Relaxed structures: Ga3Al4P6As

One point defect at a time was put into Ga3Al4P6As: Al vacancy (site 1 of 4); Ga vacancy (site 1 of 3); P-on-Ga antisite (site 2 of 3). The perfect cell has 28 atoms. Its lattice was held, and the atoms relaxed.

Ga3Al4P6As (Cm), relaxed in r2SCAN:
{"group": "Cm", "cell": {"a": 16.939, "b": 3.887, "c": 9.517, "beta": 111.98}, "sites": [["Al", "2a", 0.0719, 0.5, 0.7156], ["Al", "2a", 0.1389, 0, 0.4302], ["Al", "2a", 0.2871, 0, 0.8562], ["Al", "2a", 0.361, 0.5, 0.5751], ["As", "2a", 0.2143, 0.5, 0.3929], ["Ga", "2a", 0.0007, 0, 0.0026], ["Ga", "2a", 0.2136, 0.5, 0.1363], ["Ga", "2a", 0.4267, 0, 0.2836], ["P", "2a", 0.0705, 0.5, 0.964], ["P", "2a", 0.1433, 0, 0.6821], ["P", "2a", 0.2852, 0, 0.1036], ["P", "2a", 0.3587, 0.5, 0.8226], ["P", "2a", 0.4302, 0, 0.5358], ["P", "2a", 0.4977, 0.5, 0.2495]]}

Ga3Al4P6As (Cm), relaxed in PBEsol:
{"group": "Cm", "cell": {"a": 16.908, "b": 3.88, "c": 9.499, "beta": 111.97}, "sites": [["Al", "2a", 0.0719, 0.5, 0.7158], ["Al", "2a", 0.1386, 0, 0.4304], ["Al", "2a", 0.2874, 0, 0.8562], ["Al", "2a", 0.3612, 0.5, 0.5752], ["As", "2a", 0.2143, 0.5, 0.3926], ["Ga", "2a", 0.0009, 0, 0.0029], ["Ga", "2a", 0.2136, 0.5, 0.1358], ["Ga", "2a", 0.4265, 0, 0.2833], ["P", "2a", 0.0704, 0.5, 0.9643], ["P", "2a", 0.1434, 0, 0.6826], ["P", "2a", 0.2851, 0, 0.1036], ["P", "2a", 0.3591, 0.5, 0.8229], ["P", "2a", 0.4303, 0, 0.5353], ["P", "2a", 0.4974, 0.5, 0.2492]]}

A neutral Al vacancy (site 1 of 4) in Ga3Al4P6As (Cm), 28-atom cell, spin-polarized, relaxed in r2SCAN:
27
Lattice="0 -7.7742 0 8.4695 -1.9435 0.0019 -3.5642 -3.8871 8.8241" pbc="T T T"
Ga 8.457 -5.821 0.001
P 7.151 -7.776 0.245
P 7.141 -3.884 0.322
Al 3.129 -5.833 1.311
Al 3.126 -1.942 1.316
P 1.767 -7.773 1.566
P 1.761 -3.888 1.566
Al 6.227 -3.886 2.514
P 4.961 -9.692 2.799
P 4.963 -5.855 2.794
Al 0.817 -7.786 3.73
Al 0.811 -3.877 3.731
P -0.484 -9.716 4.105
P -0.442 -5.833 4.157
Al 4.099 -9.709 4.972
Al 4.114 -5.84 4.975
As 2.665 -7.764 5.354
As 2.668 -3.897 5.351
Ga -1.321 -9.714 6.329
Ga -1.336 -5.834 6.339
P -2.665 -7.781 6.626
P -2.652 -3.881 6.627
Ga 1.732 -11.662 7.624
Ga 1.769 -7.774 7.62
P 0.429 -9.709 7.92
P 0.43 -5.839 7.927
Ga 4.899 -5.839 8.822

A neutral Al vacancy (site 1 of 4) in Ga3Al4P6As (Cm), 28-atom cell, spin-polarized, relaxed in PBEsol (doubtful):
27
Lattice="0 -7.7605 0 8.454 -1.9401 0.0024 -3.5571 -3.8803 8.8083" pbc="T T T"
Ga 8.422 -9.662 0.012
Ga 8.42 -5.859 0.017
P 7.15 -3.879 0.314
P 7.073 -7.763 0.441
Al 3.137 -5.828 1.307
Al 3.117 -1.936 1.301
P 1.761 -7.756 1.564
P 1.763 -3.888 1.57
Al 6.234 -3.885 2.507
P 4.988 -9.651 2.766
P 5.004 -5.884 2.772
Al 0.781 -7.716 3.723
Al 0.775 -3.92 3.734
P -0.61 -5.819 4.015
P -0.464 -9.696 4.101
Al 4.108 -9.681 4.953
Al 4.138 -5.835 4.962
As 2.655 -7.742 5.335
As 2.677 -3.895 5.336
Ga -1.313 -9.697 6.314
Ga -1.314 -5.822 6.277
P -2.655 -7.766 6.624
P -2.636 -3.873 6.631
Ga 1.777 -7.759 7.613
Ga 1.787 -11.641 7.653
P 0.447 -9.699 7.898
P 0.441 -5.821 7.89

A neutral Ga vacancy (site 1 of 3) in Ga3Al4P6As (Cm), 28-atom cell, spin-polarized, relaxed in r2SCAN:
27
Lattice="0 -7.7742 0 8.4695 -1.9435 0.0019 -3.5642 -3.8871 8.8241" pbc="T T T"
P 7.183 -7.796 0.317
P 7.186 -3.863 0.311
Al 3.077 -5.829 1.266
Al 3.08 -1.946 1.261
P 1.778 -7.775 1.601
P 1.755 -3.886 1.565
Al 6.241 -7.774 2.481
Al 6.238 -3.886 2.474
P 4.906 -9.715 2.8
P 4.899 -5.832 2.81
Al 0.8 -7.775 3.746
Al 0.833 -3.886 3.751
P -0.497 -9.727 4.097
P -0.491 -5.822 4.098
Al 4.084 -9.718 5.021
Al 4.059 -5.83 5.04
As 2.658 -7.781 5.353
As 2.664 -3.879 5.365
Ga -1.314 -9.711 6.339
Ga -1.309 -5.839 6.339
P -2.64 -7.772 6.625
P -2.614 -3.89 6.574
Ga 1.807 -11.667 7.655
Ga 1.806 -7.77 7.654
P 0.453 -9.717 7.914
P 0.454 -5.833 7.911
Ga 4.896 -9.718 8.805

A neutral Ga vacancy (site 1 of 3) in Ga3Al4P6As (Cm), 28-atom cell, spin-polarized, relaxed in PBEsol (doubtful):
27
Lattice="0 -7.7605 0 8.454 -1.9401 0.0024 -3.5571 -3.8803 8.8083" pbc="T T T"
P 7.226 -7.806 0.301
P 7.213 -3.845 0.287
Al 3.036 -5.863 1.277
Al 3.04 -1.894 1.251
P 1.62 -7.761 1.451
P 1.766 -3.875 1.557
Al 6.227 -3.882 2.449
Al 6.247 -7.756 2.462
P 4.893 -9.689 2.77
P 4.885 -5.83 2.813
Al 0.81 -7.761 3.683
Al 0.831 -3.877 3.735
P -0.505 -9.708 4.096
P -0.49 -5.811 4.099
Al 4.102 -9.699 5.004
Al 4.13 -5.821 5.088
As 2.659 -7.759 5.33
As 2.672 -3.88 5.356
Ga -1.332 -9.746 6.347
Ga -1.327 -5.775 6.339
P -2.606 -7.757 6.606
P -2.672 -3.885 6.794
Ga 1.807 -7.759 7.637
Ga 1.825 -11.645 7.652
P 0.457 -9.705 7.91
P 0.461 -5.817 7.894
Ga 4.908 -9.705 8.779

A neutral P-on-Ga antisite (site 2 of 3) in Ga3Al4P6As (Cm), 28-atom cell, relaxed in r2SCAN:
28
Lattice="0 -7.7742 0 8.4695 -1.9435 0.0019 -3.5642 -3.8871 8.8241" pbc="T T T"
P 7.151 -7.774 0.329
P 7.131 -3.889 0.314
Al 3.077 -5.842 1.295
Al 3.083 -1.931 1.299
P 1.728 -7.779 1.573
P 1.756 -3.882 1.568
Al 6.241 -7.773 2.521
Al 6.236 -3.89 2.502
P 4.923 -9.723 2.8
P 4.917 -5.827 2.796
Al 0.821 -7.777 3.748
Al 0.838 -3.884 3.753
P -0.48 -9.721 4.1
P -0.472 -5.827 4.11
Al 4.107 -9.729 5.017
Al 4.098 -5.822 5.012
As 2.723 -7.779 5.259
As 2.681 -3.886 5.357
Ga -1.3 -9.717 6.327
Ga -1.304 -5.828 6.331
P -2.627 -7.774 6.626
P -2.635 -3.885 6.617
Ga 1.797 -11.659 7.627
P 1.748 -7.774 7.618
P 0.431 -9.764 7.948
P 0.429 -5.778 7.95
Ga 4.9 -9.724 8.795
Ga 4.896 -5.826 8.784

A neutral P-on-Ga antisite (site 2 of 3) in Ga3Al4P6As (Cm), 28-atom cell, relaxed in PBEsol:
28
Lattice="0 -7.7605 0 8.454 -1.9401 0.0024 -3.5571 -3.8803 8.8083" pbc="T T T"
P 7.142 -7.76 0.329
P 7.104 -3.881 0.301
Al 3.066 -5.832 1.291
Al 3.078 -1.929 1.296
P 1.718 -7.768 1.566
P 1.746 -3.873 1.558
Al 6.231 -7.758 2.517
Al 6.22 -3.884 2.493
P 4.913 -9.703 2.795
P 4.903 -5.819 2.79
Al 0.814 -7.765 3.74
Al 0.835 -3.876 3.742
P -0.485 -9.705 4.093
P -0.473 -5.816 4.108
Al 4.105 -9.71 5.012
Al 4.098 -5.812 5.008
As 2.707 -7.764 5.272
As 2.677 -3.879 5.348
Ga -1.291 -9.7 6.32
Ga -1.293 -5.82 6.326
P -2.614 -7.76 6.616
P -2.618 -3.879 6.61
Ga 1.798 -11.638 7.617
P 1.741 -7.761 7.601
P 0.442 -9.741 7.933
P 0.446 -5.778 7.936
Ga 4.885 -9.703 8.774
Ga 4.882 -5.818 8.764
